Relaxed structures: Al4Se3S2

In Al4Se3S2, a fraction x of the Al atoms was replaced by Ga. Every composition used one cell of 9 atoms with 4 of these sites, and the atoms and the lattice relaxed.

Al3GaSe3S2 (Cm), relaxed in PBEsol (GPAW):
{"group": "Cm", "cell": {"a": 12.308, "b": 3.68, "c": 9.264, "beta": 122.91}, "sites": [["Al", "2a", 0.1003, 0.5, 0.8934], ["Al", "2a", 0.2041, 0, 0.3228], ["Al", "2a", 0.3965, 0, 0.1041], ["Ga", "2a", 0.2987, 0.5, 0.683], ["S", "2a", 0.1058, 0.5, 0.3749], ["S", "2a", 0.3948, 0, 0.606], ["Se", "2a", 0.005, 0, 0.0075], ["Se", "2a", 0.1897, 0, 0.8048], ["Se", "2a", 0.305, 0.5, 0.2035]]}

Al2Ga2Se3S2 (Cm), relaxed in PBEsol (GPAW):
{"group": "Cm", "cell": {"a": 12.576, "b": 3.647, "c": 9.105, "beta": 121.86}, "sites": [["Al", "2a", 0.295, 0.5, 0.677], ["Al", "2a", 0.3975, 0, 0.1037], ["Ga", "2a", 0.1057, 0.5, 0.9002], ["Ga", "2a", 0.2001, 0, 0.3163], ["S", "2a", 0.1074, 0.5, 0.3888], ["S", "2a", 0.3842, 0, 0.6089], ["Se", "2a", 0.203, 0, 0.7939], ["Se", "2a", 0.3171, 0.5, 0.2118], ["Se", "2a", 0.4902, 0.5, 0.9994]]}

AlGa3Se3S2 (Cm), relaxed in PBEsol (GPAW):
{"group": "Cm", "cell": {"a": 12.497, "b": 3.648, "c": 9.075, "beta": 120.3}, "sites": [["Al", "2a", 0.2016, 0, 0.3233], ["Ga", "2a", 0.1123, 0.5, 0.9109], ["Ga", "2a", 0.2954, 0.5, 0.6758], ["Ga", "2a", 0.3949, 0, 0.0962], ["S", "2a", 0.1105, 0.5, 0.3877], ["S", "2a", 0.3837, 0, 0.5985], ["Se", "2a", 0.0057, 0, 0.0035], ["Se", "2a", 0.1909, 0, 0.7894], ["Se", "2a", 0.305, 0.5, 0.2148]]}
